Relaxed structures: Ce2CuS4

In Ce2CuS4, every Ce atom was replaced by Y, La, Pr or Nd. Each began in the structure of Ce2CuS4, and the atoms and the lattice relaxed within its symmetry.

La2CuS4 (I4/mmm), unstable to distortion according to a learned potential, relaxed in PBE+D3(BJ) (GPAW):
{"group": "I4/mmm", "cell": {"a": 4.413, "c": 15.294}, "sites": [["Cu", "2a", 0, 0, 0], ["La", "4e", 0, 0, 0.3647], ["S", "4c", 0, 0.5, 0], ["S", "4e", 0, 0, 0.1803]]}

La2CuS4 (I4/mmm), unstable to distortion according to a learned potential, relaxed in PBE (CP2K):
{"group": "I4/mmm", "cell": {"a": 4.47, "c": 15.517}, "sites": [["Cu", "2a", 0, 0, 0], ["La", "4e", 0, 0, 0.3643], ["S", "4c", 0, 0.5, 0], ["S", "4e", 0, 0, 0.1807]]}

Y2CuS4 (I4/mmm), held on the lattice of Ce2CuS4, relaxed in PBEsol (VASP):
{"group": "I4/mmm", "cell": {"a": 4.367, "c": 14.736}, "sites": [["Cu", "2a", 0, 0, 0], ["S", "4c", 0, 0.5, 0], ["S", "4e", 0, 0, 0.1842], ["Y", "4e", 0, 0, 0.3658]]}
